Relaxed structures from a DFT study of Ti on In's site in InN (P63mc)

They can include metastable forms and reference structures, such as a clean host or a free molecule. Learned potentials proposed many of the starting structures, and made any amorphous part.

A periodic cell (In35N36Ti, charge +1), relaxed in r2SCAN:
72
Lattice="10.6423 0 0 5.3212 9.2165 0 0 0 11.4437" pbc="T T T"
N 10.642 2.047 1.941
N 3.548 2.049 2.153
N 7.098 2.049 2.152
N 5.324 5.12 2.162
N 8.871 5.119 2.151
N 12.419 5.116 2.152
N 7.097 8.193 2.15
N 10.645 8.192 2.164
N 14.194 8.192 2.152
In 1.773 1.025 2.813
In 8.87 1.024 2.818
In 10.643 4.093 2.817
In 5.323 1.024 2.853
In 3.551 4.097 2.857
In 7.097 4.097 2.856
In 5.325 7.167 2.855
In 8.871 7.168 2.853
In 12.418 7.166 2.853
N 1.77 1.033 4.981
N 5.328 1.032 5.025
N 8.886 1.032 4.985
N 3.552 4.098 5.027
N 7.108 4.097 5.026
N 10.65 4.085 4.985
N 5.33 7.177 5.026
N 8.873 7.169 5.025
N 12.428 7.169 5.025
In 3.545 2.047 5.708
In 7.111 2.047 5.71
In 10.65 2.05 5.706
In 5.331 5.124 5.704
In 8.886 5.118 5.71
In 12.416 5.118 5.71
In 7.103 8.207 5.709
In 10.651 8.196 5.706
In 14.198 8.205 5.709
N 3.535 2.036 7.893
N 7.11 2.035 7.896
N 10.643 2.042 7.868
N 5.324 5.116 7.874
N 8.886 5.109 7.896
N 12.404 5.109 7.894
N 7.098 8.206 7.894
N 10.645 8.189 7.877
N 14.19 8.203 7.894
In 1.757 1.032 8.587
In 5.322 1.017 8.562
In 8.887 1.028 8.586
In 3.553 4.095 8.56
In 7.095 4.094 8.561
In 10.645 4.069 8.586
In 5.323 7.162 8.561
In 8.874 7.167 8.562
In 12.414 7.166 8.563
N 5.328 1.032 10.742
N 3.559 4.101 10.73
N 7.106 4.101 10.731
N 5.332 7.172 10.732
N 8.877 7.171 10.74
N 12.428 7.168 10.743
N 1.629 1.127 10.814
N 9.024 1.114 10.815
N 10.659 3.917 10.811
Ti 10.646 2.049 11.434
In 3.548 2.071 11.436
In 7.111 2.067 11.435
In 5.333 5.125 11.435
In 8.872 5.112 11.435
In 12.436 5.108 11.436
In 7.09 8.197 11.434
In 10.652 8.197 11.442
In 14.215 8.194 11.436

A periodic cell (In69N70Ti, charge +1), relaxed in r2SCAN:
140
Lattice="10.6423 6.1444 -5.7219 3.5474 12.2887 5.7219 12.4161 -3.0722 5.7219" pbc="T T T"
N 10.643 8.193 -3.781
N 8.876 5.128 -3.574
N 12.414 5.125 -3.576
In 7.098 4.1 -2.882
In 10.645 4.091 -2.875
In 8.876 7.172 -2.902
In 12.411 7.171 -2.907
N 7.096 4.098 -0.713
N 10.647 4.092 -0.706
N 14.201 4.096 -0.704
N 17.773 4.101 -0.704
N 8.882 7.175 -0.737
N 12.404 7.175 -0.742
N 15.964 7.167 -0.714
N 10.643 10.226 -0.741
N 14.192 10.241 -0.713
N 12.416 13.312 -0.713
N 1.613 1.116 -0.642
In 7.08 2.049 -0.024
In 10.641 2.044 -0.009
In 14.186 2.047 -0.01
In 3.526 2.059 -0.02
In 5.321 5.12 -0.021
In 8.872 5.123 -0.026
In 12.42 5.126 -0.027
In 15.979 5.121 -0.019
In 19.537 5.134 -0.015
In 7.1 8.192 -0.027
In 10.644 8.193 -0.01
In 14.186 8.19 -0.029
In 17.736 8.192 -0.02
In 8.876 11.265 -0.028
In 12.413 11.262 -0.028
In 15.967 11.266 -0.02
In 14.189 14.335 -0.019
N 3.539 2.048 2.143
N 7.091 2.047 2.147
N 1.77 5.113 2.143
N 5.321 5.12 2.148
N 8.873 5.122 2.146
N 12.417 5.126 2.144
N 19.522 5.122 2.148
N 7.098 8.195 2.145
N 14.186 8.189 2.143
N 21.289 8.188 2.147
N 8.874 11.263 2.144
N 12.412 11.264 2.144
N 5.325 -1.026 2.156
N 10.653 2.039 2.172
N 14.175 2.038 2.171
N 17.738 2.048 2.151
N 15.965 5.118 2.154
N 10.643 8.192 2.155
N 17.736 8.189 2.151
N 15.963 11.265 2.152
N 19.514 11.262 2.152
N 10.641 14.339 2.155
N 14.186 14.338 2.152
N 17.736 14.341 2.152
In 5.318 1.024 2.839
In 8.863 1.026 2.838
In 15.966 1.025 2.837
In 3.551 4.098 2.841
In 7.097 4.097 2.837
In 10.647 4.097 2.838
In 14.186 4.096 2.837
In 17.741 4.097 2.839
In 5.323 7.17 2.837
In 8.868 7.168 2.846
In 12.418 7.169 2.849
In 15.959 7.169 2.844
In 19.508 7.172 2.846
In 23.059 7.162 2.816
In 7.098 10.244 2.837
In 10.644 10.241 2.849
In 14.187 10.239 2.835
In 17.738 10.239 2.84
In 21.287 10.241 2.846
In 8.867 13.31 2.837
In 12.415 13.309 2.845
In 15.962 13.314 2.841
In 19.507 13.311 2.847
In 17.739 16.386 2.845
In 12.414 1.001 2.855
N 8.872 1.023 5.008
N 15.96 1.021 5.005
N 7.098 4.094 5.009
N 10.655 4.069 5.012
N 14.175 4.066 5.011
N 17.74 4.095 5.009
N 5.321 7.172 5.008
N 8.866 7.166 5.016
N 12.417 7.164 5.021
N 15.958 7.161 5.021
N 19.51 7.173 5.016
N 3.549 10.243 5.007
N 10.64 10.241 5.021
N 14.186 10.237 5.009
N 17.738 10.237 5.013
N 21.291 10.249 5.018
N 7.079 10.264 5.011
N 8.837 13.314 5.011
N 12.408 13.31 5.021
N 15.961 13.315 5.013
N 19.513 13.313 5.023
N 23.081 13.34 5.019
N 10.805 -1.955 5.081
N 12.416 0.836 5.08
Ti 12.417 -1.025 5.708
In 10.643 2.025 5.704
In 14.189 2.022 5.702
In 8.873 5.111 5.703
In 12.416 5.115 5.709
In 15.957 5.106 5.697
In 7.09 8.201 5.702
In 10.64 8.19 5.71
In 14.188 8.195 5.713
In 17.733 8.192 5.712
In 5.303 11.274 5.703
In 8.865 11.266 5.708
In 12.418 11.261 5.714
In 15.962 11.263 5.688
In 19.508 11.261 5.712
In 23.068 11.277 5.705
In 21.29 14.339 5.704
In 24.858 14.351 5.707
N 12.417 5.124 7.879
N 15.961 5.116 7.868
N 10.64 8.191 7.881
N 14.192 8.208 7.895
N 17.735 8.205 7.892
N 12.431 11.258 7.895
N 15.963 11.264 7.859
N 19.495 11.257 7.893
In 14.188 4.093 8.562
In 12.416 7.173 8.568
In 15.963 7.161 8.559
In 10.647 10.238 8.567
In 17.716 10.249 8.576
In 14.21 10.252 8.579

A periodic cell (In35N36Ti, charge +1), relaxed in HSE06:
72
Lattice="10.6423 0 0 5.3212 9.2165 0 0 0 11.4437" pbc="T T T"
N 10.642 2.047 1.941
N 3.548 2.049 2.153
N 7.098 2.049 2.152
N 5.324 5.12 2.162
N 8.871 5.119 2.151
N 12.419 5.116 2.152
N 7.097 8.193 2.15
N 10.645 8.192 2.164
N 14.194 8.192 2.152
In 1.773 1.025 2.813
In 8.87 1.024 2.818
In 10.643 4.093 2.817
In 5.323 1.024 2.853
In 3.551 4.097 2.857
In 7.097 4.097 2.856
In 5.325 7.167 2.855
In 8.871 7.168 2.853
In 12.418 7.166 2.853
N 1.77 1.033 4.981
N 5.328 1.032 5.025
N 8.886 1.032 4.985
N 3.552 4.098 5.027
N 7.108 4.097 5.026
N 10.65 4.085 4.985
N 5.33 7.177 5.026
N 8.873 7.169 5.025
N 12.428 7.169 5.025
In 3.545 2.047 5.708
In 7.111 2.047 5.71
In 10.65 2.05 5.706
In 5.331 5.124 5.704
In 8.886 5.118 5.71
In 12.416 5.118 5.71
In 7.103 8.207 5.709
In 10.651 8.196 5.706
In 14.198 8.205 5.709
N 3.535 2.036 7.893
N 7.11 2.035 7.896
N 10.643 2.042 7.868
N 5.324 5.116 7.874
N 8.886 5.109 7.896
N 12.404 5.109 7.894
N 7.098 8.206 7.894
N 10.645 8.189 7.877
N 14.19 8.203 7.894
In 1.757 1.032 8.587
In 5.322 1.017 8.562
In 8.887 1.028 8.586
In 3.553 4.095 8.56
In 7.095 4.094 8.561
In 10.645 4.069 8.586
In 5.323 7.162 8.561
In 8.874 7.167 8.562
In 12.414 7.166 8.563
N 5.328 1.032 10.742
N 3.559 4.101 10.73
N 7.106 4.101 10.731
N 5.332 7.172 10.732
N 8.877 7.171 10.74
N 12.428 7.168 10.743
N 1.629 1.127 10.814
N 9.024 1.114 10.815
N 10.659 3.917 10.811
Ti 10.646 2.049 11.434
In 3.548 2.071 11.436
In 7.111 2.067 11.435
In 5.333 5.125 11.435
In 8.872 5.112 11.435
In 12.436 5.108 11.436
In 7.09 8.197 11.434
In 10.652 8.197 11.442
In 14.215 8.194 11.436

A periodic cell (In35N36Ti, net moment 1 μB), relaxed in HSE06:
72
Lattice="10.6423 0 0 5.3212 9.2165 0 0 0 11.4437" pbc="T T T"
In 10.649 8.196 0
N 10.644 2.047 1.936
N 8.872 5.119 2.149
N 7.097 8.192 2.149
N 3.55 2.051 2.152
N 7.099 2.05 2.151
N 5.325 5.12 2.162
N 12.42 5.117 2.152
N 10.646 8.193 2.165
N 14.196 8.192 2.152
In 1.778 1.022 2.811
In 8.868 1.022 2.816
In 10.644 4.096 2.813
In 5.324 1.024 2.854
In 3.552 4.097 2.858
In 7.098 4.097 2.857
In 5.325 7.166 2.857
In 8.872 7.168 2.853
In 12.418 7.167 2.853
N 1.769 1.032 4.979
N 5.327 1.031 5.026
N 8.885 1.031 4.983
N 3.55 4.097 5.028
N 7.106 4.096 5.027
N 10.649 4.085 4.981
N 5.328 7.175 5.026
N 8.873 7.169 5.024
N 12.427 7.168 5.025
In 3.545 2.047 5.708
In 7.11 2.047 5.71
In 10.65 2.05 5.701
In 5.33 5.123 5.705
In 8.885 5.118 5.71
In 12.415 5.117 5.71
In 7.102 8.204 5.709
In 10.651 8.195 5.706
In 14.197 8.203 5.711
N 3.537 2.038 7.894
N 7.112 2.038 7.896
N 10.646 2.045 7.864
N 5.325 5.119 7.875
N 8.888 5.111 7.896
N 12.405 5.111 7.896
N 7.1 8.208 7.895
N 10.647 8.191 7.878
N 14.192 8.207 7.897
In 1.758 1.034 8.584
In 5.323 1.018 8.563
In 8.89 1.033 8.583
In 3.553 4.096 8.561
In 7.097 4.096 8.561
In 10.646 4.07 8.584
In 5.325 7.164 8.561
In 8.876 7.169 8.563
In 12.415 7.168 8.565
N 5.328 1.031 10.743
N 3.555 4.099 10.731
N 7.103 4.099 10.732
N 5.329 7.172 10.732
N 8.875 7.17 10.741
N 12.426 7.168 10.745
N 1.622 1.127 10.813
N 9.033 1.118 10.816
N 10.656 3.906 10.814
Ti 10.648 2.047 11.437
In 3.547 2.068 11.437
In 7.111 2.067 11.436
In 5.33 5.124 11.435
In 8.868 5.11 11.435
In 12.433 5.106 11.436
In 7.087 8.193 11.434
In 14.215 8.194 11.437

A periodic cell (In35N36Ti, charge +1), relaxed in DD-RSH-CAM:
72
Lattice="10.6423 0 0 5.3212 9.2165 0 0 0 11.4437" pbc="T T T"
In 10.652 8.197 -0.001
N 10.643 2.047 1.936
N 7.096 8.19 2.149
N 3.55 2.049 2.151
N 7.098 2.049 2.151
N 5.324 5.119 2.159
N 8.869 5.118 2.151
N 12.42 5.116 2.151
N 10.646 8.191 2.165
N 14.195 8.19 2.15
In 1.776 1.023 2.809
In 8.869 1.021 2.812
In 10.644 4.095 2.812
In 5.323 1.023 2.854
In 3.552 4.096 2.857
In 7.095 4.096 2.857
In 5.324 7.165 2.856
In 8.872 7.168 2.854
In 12.419 7.166 2.853
N 1.771 1.033 4.979
N 5.33 1.031 5.026
N 8.886 1.032 4.981
N 3.552 4.098 5.027
N 7.108 4.098 5.027
N 10.65 4.088 4.981
N 5.331 7.176 5.025
N 8.874 7.17 5.026
N 12.428 7.17 5.025
In 3.547 2.048 5.707
In 7.111 2.049 5.709
In 10.65 2.051 5.699
In 5.33 5.124 5.706
In 8.885 5.119 5.711
In 12.417 5.119 5.708
In 7.103 8.206 5.708
In 10.651 8.196 5.71
In 14.199 8.204 5.707
N 3.535 2.036 7.893
N 7.11 2.036 7.896
N 10.643 2.043 7.864
N 5.324 5.117 7.877
N 8.887 5.11 7.897
N 12.403 5.11 7.894
N 7.099 8.207 7.894
N 10.645 8.19 7.883
N 14.191 8.204 7.893
In 1.757 1.034 8.586
In 5.322 1.019 8.566
In 8.888 1.031 8.584
In 3.55 4.094 8.561
In 7.096 4.095 8.563
In 10.646 4.069 8.586
In 5.324 7.165 8.561
In 8.873 7.167 8.567
In 12.416 7.167 8.566
N 5.328 1.034 10.747
N 3.557 4.1 10.733
N 7.106 4.1 10.734
N 5.331 7.173 10.734
N 8.875 7.17 10.746
N 12.429 7.167 10.747
N 1.615 1.131 10.816
N 9.036 1.121 10.816
N 10.657 3.902 10.815
Ti 10.645 2.048 11.439
In 3.541 2.067 11.434
In 7.116 2.066 11.434
In 5.331 5.125 11.432
In 8.873 5.107 11.434
In 12.43 5.103 11.434
In 7.088 8.2 11.433
In 14.215 8.199 11.433

A periodic cell (In35N36Ti, net moment 1 μB), relaxed in DD-RSH-CAM:
72
Lattice="10.6423 0 0 5.3212 9.2165 0 0 0 11.4437" pbc="T T T"
In 10.649 8.196 0
N 10.644 2.047 1.931
N 8.871 5.119 2.15
N 7.097 8.191 2.149
N 3.55 2.05 2.152
N 7.099 2.05 2.151
N 5.325 5.119 2.163
N 12.42 5.117 2.152
N 10.646 8.193 2.166
N 14.196 8.191 2.152
In 1.777 1.022 2.808
In 8.869 1.023 2.813
In 10.644 4.095 2.811
In 5.324 1.024 2.854
In 3.551 4.097 2.858
In 7.098 4.097 2.857
In 5.325 7.166 2.856
In 8.872 7.168 2.853
In 12.418 7.167 2.853
N 1.769 1.032 4.978
N 5.328 1.031 5.026
N 8.885 1.031 4.982
N 3.55 4.097 5.029
N 7.106 4.096 5.028
N 10.649 4.085 4.98
N 5.328 7.176 5.027
N 8.873 7.169 5.025
N 12.427 7.168 5.025
In 3.545 2.047 5.707
In 7.111 2.047 5.71
In 10.65 2.05 5.7
In 5.33 5.123 5.705
In 8.885 5.118 5.709
In 12.414 5.117 5.71
In 7.102 8.205 5.709
In 10.651 8.196 5.707
In 14.197 8.204 5.71
N 3.537 2.038 7.894
N 7.112 2.038 7.897
N 10.646 2.045 7.863
N 5.325 5.119 7.876
N 8.888 5.111 7.896
N 12.404 5.11 7.896
N 7.099 8.208 7.896
N 10.646 8.19 7.879
N 14.192 8.207 7.897
In 1.757 1.034 8.584
In 5.323 1.018 8.563
In 8.891 1.033 8.584
In 3.553 4.096 8.561
In 7.097 4.096 8.561
In 10.646 4.069 8.585
In 5.324 7.164 8.561
In 8.875 7.168 8.564
In 12.415 7.167 8.565
N 5.328 1.031 10.744
N 3.555 4.1 10.732
N 7.103 4.1 10.732
N 5.329 7.171 10.732
N 8.874 7.17 10.742
N 12.427 7.168 10.745
N 1.617 1.13 10.815
N 9.039 1.121 10.818
N 10.656 3.901 10.815
Ti 10.649 2.048 11.438
In 3.545 2.069 11.437
In 7.113 2.068 11.436
In 5.33 5.124 11.435
In 8.869 5.108 11.435
In 12.432 5.104 11.436
In 7.086 8.195 11.434
In 14.216 8.195 11.437
